Relaxed structures: BeSe

In BeSe, a fraction x of the Se atoms was replaced by S. Every composition used one cell of 8 atoms with 4 of these sites, and the atoms and the lattice relaxed.

Be4Se3S (P-43m), relaxed in PBE:
{"group": "P-43m", "cell": {"a": 5.102}, "sites": [["Be", "4e", 0.2429, 0.2429, 0.7571], ["S", "1a", 0, 0, 0], ["Se", "3c", 0, 0.5, 0.5]]}

Be2SeS (P-4m2), relaxed in PBE:
{"group": "P-4m2", "cell": {"a": 3.555, "c": 5.025}, "sites": [["Be", "2g", 0, 0.5, 0.2639], ["S", "1c", 0.5, 0.5, 0.5], ["Se", "1a", 0, 0, 0]]}

Be4SeS3 (P-43m), relaxed in PBE:
{"group": "P-43m", "cell": {"a": 4.951}, "sites": [["Be", "4e", 0.2432, 0.2432, 0.2432], ["S", "3d", 0, 0, 0.5], ["Se", "1b", 0.5, 0.5, 0.5]]}

Be4SeS3 (P-43m), relaxed in r2SCAN:
{"group": "P-43m", "cell": {"a": 4.942}, "sites": [["Be", "4e", 0.2435, 0.2435, 0.2435], ["S", "3d", 0, 0, 0.5], ["Se", "1b", 0.5, 0.5, 0.5]]}

BeS (F-43m), relaxed in PBE:
{"group": "F-43m", "cell": {"a": 4.876}, "sites": [["Be", "4a", 0, 0, 0], ["S", "4c", 0.25, 0.25, 0.25]]}
